Relaxed structures: Ga4N2PAs

The amount of O in Ga4N2PAs was varied, by putting it in place of one N atom in cells of 32 and 16 atoms. In each cell the atoms and the lattice relaxed.

Ga4N2PAs (Pmm2), relaxed in BEEF-vdW (VASP):
{"group": "Pmm2", "cell": {"a": 3.611, "b": 7.246, "c": 5.12}, "sites": [["As", "1c", 0.5, 0, 0.2518], ["Ga", "1a", 0, 0, 0.9427], ["Ga", "1b", 0, 0.5, 0.9644], ["Ga", "2h", 0.5, 0.2576, 0.5453], ["N", "2g", 0, 0.2548, 0.7503], ["P", "1d", 0.5, 0.5, 0.2498]]}

Ga4N2PAs (Pmm2), relaxed in r2SCAN+D4+SOC (our DFT code):
{"group": "Pmm2", "cell": {"a": 3.551, "b": 7.11, "c": 4.99}, "sites": [["As", "1c", 0.5, 0, 0.2507], ["Ga", "1a", 0, 0, 0.9432], ["Ga", "1b", 0, 0.5, 0.9616], ["Ga", "2h", 0.5, 0.2565, 0.5473], ["N", "2g", 0, 0.2541, 0.7501], ["P", "1d", 0.5, 0.5, 0.2498]]}

Ga4N2PAs (Pmm2), relaxed in AM05 (SIESTA):
{"group": "Pmm2", "cell": {"a": 3.57, "b": 7.173, "c": 5.059}, "sites": [["As", "1c", 0.5, 0, 0.2522], ["Ga", "1a", 0, 0, 0.9408], ["Ga", "1b", 0, 0.5, 0.9624], ["Ga", "2h", 0.5, 0.2577, 0.547], ["N", "2g", 0, 0.2544, 0.7504], ["P", "1d", 0.5, 0.5, 0.2498]]}

O substituting for N in Ga4N2PAs (Pmm2), 12.5% O, relaxed in r2SCAN (our DFT code):
32
Lattice="-7.1537 -0.0137 4.9779 7.1537 -0.0137 4.9779 0 7.2859 -4.9977" pbc="T T T"
Ga 0 7.267 -4.727
N 0 5.484 -3.742
P -1.788 3.643 -1.222
P 1.788 3.643 -1.222
As -1.836 7.259 -1.24
As 1.836 7.259 -1.24
Ga 0 3.443 0.212
Ga -3.592 3.625 0.201
Ga 3.592 3.625 0.201
Ga -3.633 7.254 0.288
Ga 3.633 7.254 0.288
N -3.565 1.841 1.231
N 3.565 1.841 1.231
N -3.62 5.41 1.234
N 3.62 5.41 1.234
N 0 1.743 1.261
O 0 5.02 1.349
Ga -1.807 1.828 2.248
Ga 1.807 1.828 2.248
Ga -1.841 5.344 2.221
Ga 1.841 5.344 2.221
Ga -5.398 5.386 2.255
Ga 5.398 5.386 2.255
As -1.763 7.245 3.64
As 1.763 7.245 3.64
P -1.794 3.609 3.718
P 1.794 3.609 3.718
Ga 0 0.593 5.023
Ga 0 3.773 5.147
N 0 2.054 6.24
Ga -1.829 1.878 7.234
Ga 1.829 1.878 7.234

O substituting for N in Ga4N2PAs (Pmm2), 12.5% O, relaxed in PBEsol (our DFT code):
32
Lattice="-7.1426 -0.0112 4.9718 7.1426 -0.0112 4.9718 0 7.2715 -4.9879" pbc="T T T"
Ga 0 7.251 -4.713
N 0 5.474 -3.734
P -1.786 3.636 -1.217
P 1.786 3.636 -1.217
As -1.842 7.242 -1.232
As 1.842 7.242 -1.232
Ga 0 3.432 0.214
Ga -3.588 3.62 0.205
Ga 3.588 3.62 0.205
Ga -3.635 7.244 0.302
Ga 3.635 7.244 0.302
N -3.558 1.84 1.231
N 3.558 1.84 1.231
N -3.619 5.401 1.234
N 3.619 5.401 1.234
N 0 1.737 1.263
O 0 5.024 1.338
Ga -1.801 1.825 2.247
Ga 1.801 1.825 2.247
Ga -1.839 5.337 2.214
Ga 1.839 5.337 2.214
Ga -5.39 5.375 2.252
Ga 5.39 5.375 2.252
As -1.759 7.235 3.636
As 1.759 7.235 3.636
P -1.79 3.605 3.714
P 1.79 3.605 3.714
Ga 0 0.59 5.021
Ga 0 3.77 5.143
N 0 2.057 6.237
Ga -1.825 1.882 7.222
Ga 1.825 1.882 7.222

O substituting for N in Ga4N2PAs (Pmm2), 12.5% O, relaxed in BEEF-vdW (VASP):
32
Lattice="-7.2654 -0.0149 5.0823 7.2654 -0.0149 5.0823 0 7.3978 -5.104" pbc="T T T"
Ga 0 7.38 -4.827
N 0 5.561 -3.822
As -1.871 7.372 -1.271
As 1.871 7.372 -1.271
P -1.813 3.697 -1.249
P 1.813 3.697 -1.249
Ga 0 3.498 0.206
Ga -3.645 3.681 0.186
Ga 3.645 3.681 0.186
Ga -3.693 7.363 0.29
Ga 3.693 7.363 0.29
N 0 1.777 1.286
N -3.619 1.877 1.257
N 3.619 1.877 1.257
N -3.681 5.483 1.258
N 3.681 5.483 1.258
O 0 5.097 1.367
Ga -1.836 1.863 2.304
Ga 1.836 1.863 2.304
Ga -1.885 5.418 2.282
Ga 1.885 5.418 2.282
Ga -5.487 5.46 2.31
Ga 5.487 5.46 2.31
As -1.789 7.357 3.717
As 1.789 7.357 3.717
P -1.821 3.664 3.799
P 1.821 3.664 3.799
Ga 0 0.598 5.125
Ga 0 3.827 5.243
N 0 2.082 6.363
Ga -1.859 1.911 7.392
Ga 1.859 1.911 7.392

O substituting for N in Ga4N2PAs (Pmm2), 12.5% O, relaxed in r2SCAN+D4+SOC (our DFT code):
32
Lattice="-7.1285 -0.0113 4.9544 7.1285 -0.0113 4.9544 0 7.2523 -4.9708" pbc="T T T"
Ga 0 7.233 -4.7
N 0 5.458 -3.722
P -1.783 3.627 -1.214
P 1.783 3.627 -1.214
As -1.828 7.225 -1.228
As 1.828 7.225 -1.228
Ga 0 3.431 0.211
Ga -3.58 3.611 0.202
Ga 3.58 3.611 0.202
Ga -3.622 7.224 0.292
Ga 3.622 7.224 0.292
N -3.552 1.834 1.226
N 3.552 1.834 1.226
N -3.609 5.389 1.229
N 3.609 5.389 1.229
N 0 1.738 1.257
O 0 5.018 1.334
Ga -1.799 1.82 2.238
Ga 1.799 1.82 2.238
Ga -1.833 5.326 2.207
Ga 1.833 5.326 2.207
Ga -5.379 5.364 2.245
Ga 5.379 5.364 2.245
As -1.757 7.216 3.626
As 1.757 7.216 3.626
P -1.787 3.597 3.7
P 1.787 3.597 3.7
Ga 0 0.565 5.021
Ga 0 3.754 5.124
N 0 2.042 6.213
Ga -1.82 1.874 7.199
Ga 1.82 1.874 7.199

O substituting for N in Ga4N2PAs (Pmm2), 12.5% O, relaxed in HSE06 (our DFT code):
32
Lattice="-7.1652 -0.0135 4.9796 7.1652 -0.0135 4.9796 0 7.2951 -4.9991" pbc="T T T"
Ga 0 7.274 -4.722
N 0 5.495 -3.741
P -1.789 3.648 -1.222
P 1.789 3.648 -1.222
As -1.837 7.269 -1.236
As 1.837 7.269 -1.236
Ga 0 3.437 0.218
Ga -3.599 3.628 0.202
Ga 3.599 3.628 0.202
Ga -3.64 7.264 0.294
Ga 3.64 7.264 0.294
N -3.573 1.844 1.232
N 3.573 1.844 1.232
N -3.627 5.416 1.234
N 3.627 5.416 1.234
N 0 1.738 1.262
O 0 5.004 1.36
Ga -1.811 1.827 2.242
Ga 1.811 1.827 2.242
Ga -1.841 5.35 2.213
Ga 1.841 5.35 2.213
Ga -5.406 5.396 2.252
Ga 5.406 5.396 2.252
As -1.764 7.255 3.64
As 1.764 7.255 3.64
P -1.796 3.613 3.717
P 1.796 3.613 3.717
Ga 0 0.611 5.031
Ga 0 3.785 5.153
N 0 2.072 6.243
Ga -1.83 1.883 7.231
Ga 1.83 1.883 7.231

O substituting for N in Ga4N2PAs (Pmm2), 12.5% O, relaxed in AM05 (SIESTA):
32
Lattice="-7.1934 -0.0119 5.0143 7.1934 -0.0119 5.0143 0 7.3093 -5.0316" pbc="T T T"
Ga 0 7.289 -4.757
N 0 5.496 -3.767
As -1.854 7.281 -1.25
As 1.854 7.281 -1.25
P -1.797 3.655 -1.227
P 1.797 3.655 -1.227
Ga 0 3.46 0.212
Ga -3.612 3.639 0.197
Ga 3.612 3.639 0.197
Ga -3.657 7.283 0.297
Ga 3.657 7.283 0.297
N -3.583 1.852 1.241
N 3.583 1.852 1.241
N -3.645 5.427 1.243
N 3.645 5.427 1.243
N 0 1.753 1.274
O 0 5.081 1.335
Ga -1.862 5.361 2.244
Ga 1.862 5.361 2.244
Ga -1.813 1.84 2.268
Ga 1.813 1.84 2.268
Ga -5.43 5.397 2.273
Ga 5.43 5.397 2.273
P -1.801 3.622 3.748
P 1.801 3.622 3.748
As -1.774 7.275 3.672
As 1.774 7.275 3.672
Ga 0 0.558 5.077
Ga 0 3.777 5.183
N 0 2.054 6.29
Ga -1.84 1.894 7.286
Ga 1.84 1.894 7.286

O substituting for N in Ga4N2PAs (Pmm2), 25% O, relaxed in r2SCAN (our DFT code):
16
Lattice="-3.6126 -0.0001 4.9573 3.6126 -0.0001 4.9573 0 7.2237 -0.0001" pbc="T T T"
Ga 0 3.601 0.172
Ga 0 0.012 0.265
N 0 1.838 1.225
N 0 5.385 1.202
P -1.792 3.619 3.723
P 1.792 3.619 3.723
As -1.798 7.212 3.712
As 1.798 7.212 3.712
Ga 0 3.55 5.171
Ga 0 0.105 5.256
N 0 1.858 6.237
O 0 5.334 6.216
Ga -1.832 1.855 7.202
Ga 1.832 1.855 7.202
Ga -1.898 5.366 7.192
Ga 1.898 5.366 7.192

O substituting for N in Ga4N2PAs (Pmm2), 25% O, relaxed in PBEsol (our DFT code):
16
Lattice="-3.6097 0.0014 4.9488 3.6097 0.0014 4.9488 0 7.2121 0.0021" pbc="T T T"
Ga 0 3.596 0.173
Ga 0 0.014 0.265
N 0 1.838 1.222
N 0 5.378 1.196
P -1.79 3.616 3.717
P 1.79 3.616 3.717
As -1.792 7.202 3.709
As 1.792 7.202 3.709
Ga 0 3.539 5.164
Ga 0 0.091 5.262
N 0 1.851 6.232
O 0 5.343 6.206
Ga -1.832 1.855 7.187
Ga 1.832 1.855 7.187
Ga -1.898 5.36 7.176
Ga 1.898 5.36 7.176

O substituting for N in Ga4N2PAs (Pmm2), 25% O, relaxed in BEEF-vdW (VASP) (doubtful: this method may have relaxed the cell to another structure than the given one):
16
Lattice="-3.6485 -0.023 5.0582 3.6485 -0.023 5.0582 0 7.4719 -0.0335" pbc="T T T"
Ga 0 3.707 0.174
Ga 0 7.463 0.295
N 0 5.534 1.222
N 0 1.897 1.254
As -1.871 7.447 3.716
As 1.871 7.447 3.716
P -1.818 3.716 3.789
P 1.818 3.716 3.789
Ga 0 0.307 5.224
Ga 0 3.672 5.241
N 0 1.966 6.326
O 0 5.301 6.383
Ga -1.843 1.899 7.348
Ga 1.843 1.899 7.348
Ga -1.899 5.477 7.344
Ga 1.899 5.477 7.344

O substituting for N in Ga4N2PAs (Pmm2), 25% O, relaxed in r2SCAN+D4+SOC (our DFT code):
16
Lattice="-3.6009 0.0006 4.9337 3.6009 0.0006 4.9337 0 7.1963 0.0009" pbc="T T T"
Ga 0 3.588 0.173
Ga 0 0.013 0.264
N 0 1.832 1.219
N 0 5.366 1.195
P -1.787 3.607 3.705
P 1.787 3.607 3.705
As -1.79 7.185 3.697
As 1.79 7.185 3.697
Ga 0 3.535 5.148
Ga 0 0.096 5.237
N 0 1.848 6.209
O 0 5.323 6.186
Ga -1.826 1.849 7.166
Ga 1.826 1.849 7.166
Ga -1.892 5.348 7.156
Ga 1.892 5.348 7.156

O substituting for N in Ga4N2PAs (Pmm2), 25% O, relaxed in HSE06 (our DFT code):
16
Lattice="-3.6148 -0.0001 4.9627 3.6148 -0.0001 4.9627 0 7.2381 -0.0001" pbc="T T T"
Ga 0 3.606 0.177
Ga 0 0.011 0.274
N 0 1.842 1.226
N 0 5.394 1.203
P -1.792 3.626 3.726
P 1.792 3.626 3.726
As -1.8 7.225 3.715
As 1.8 7.225 3.715
Ga 0 3.561 5.183
Ga 0 0.123 5.264
N 0 1.869 6.243
O 0 5.327 6.226
Ga -1.833 1.859 7.205
Ga 1.833 1.859 7.205
Ga -1.897 5.375 7.194
Ga 1.897 5.375 7.194

O substituting for N in Ga4N2PAs (Pmm2), 25% O, relaxed in AM05 (SIESTA):
16
Lattice="-3.6332 0.0008 4.9932 3.6332 0.0008 4.9932 0 7.2596 0.0012" pbc="T T T"
Ga 0 3.62 0.17
Ga 0 0.015 0.265
N 0 1.852 1.234
N 0 5.412 1.207
As -1.805 7.251 3.74
As 1.805 7.251 3.74
P -1.802 3.638 3.751
P 1.802 3.638 3.751
Ga 0 3.558 5.203
Ga 0 0.093 5.303
N 0 1.863 6.287
O 0 5.375 6.26
Ga -1.912 5.391 7.245
Ga 1.912 5.391 7.245
Ga -1.843 1.871 7.256
Ga 1.843 1.871 7.256
